Cs4K3RbCd8Sb4As4 (P1)

This crystal was built from CsRbCd2Sb2 (P4mm) by replacing 50% of the Sb by As in an ordered pattern, then rearranging the As and Sb atoms into a pattern of space group P1, then replacing 75% of the Rb by K in an ordered pattern.

HSE06: hybrid DFT, gave the structure
r2SCAN: meta-GGA DFT, relaxed for itself

Computing times, on virtual CPUs of a shared AMD EPYC server
Method | k-points | One run
HSE06 | 3×3×3 | 2.7 min on 12 CPUs
r2SCAN | 4×4×4 | 2.2 min on 12 CPUs
One run is the wall time to compute the 24-atom cell from scratch, at fixed geometry with those k-points, plus any analysis of its bands, orbitals and charges, which differs between methods. Semilocal runs correct the energies, forces and stresses of HSE06 for a coarse k-mesh, and a single run's time leaves them out.

Spin-orbit coupling is left out of the properties listed below, though the crystal holds Sb.

The crystal is triclinic (P1). Its primitive cell in fractional coordinates:
a, b, c = 9.524, 9.523, 10.034 Å; α, β, γ = 118.42°, 90.07°, 90.01°
K 0.7456 0.9238 0.3382
K 0.2544 0.4159 0.3425
K 0.745 0.4211 0.3536
Rb 0.2546 0.9148 0.3194
Cd 0.2514 0.3254 0.6499
Cd 0.7431 0.8306 0.6512
Cd 0.7482 0.3213 0.6517
Cd 0.2578 0.8237 0.6492
Cd 0.0008 0.5702 0.6537
Cd 0.5041 0.0745 0.6478
Cd 0.995 0.0799 0.6481
Cd 0.4991 0.576 0.6527
As 0.9986 0.2355 0.4687
As 0.501 0.7314 0.4666
As 0.5008 0.2357 0.4683
As 0.749 0.1625 0.8243
Sb 0.999 0.7246 0.4541
Sb 0.251 0.675 0.8492
Sb 0.7493 0.6736 0.8457
Sb 0.2507 0.1704 0.841
Cs 0.992 0.018 0.0153
Cs 0.5087 0.5011 0.0209
Cs 0.5086 0.0193 0.0179
Cs 0.9921 0.4966 0.0116

Property | Method and value
Band gap (eV) | HSE06 gives 0.58, r2SCAN gives 0.27
Formation energy (eV/atom) | HSE06 gives −0.473, r2SCAN gives −0.521
Volume per atom (Å³) | HSE06 gives 33.35, r2SCAN gives 33.14

PBEsol in a DFT program disagrees on the band gap, giving 0.00 eV.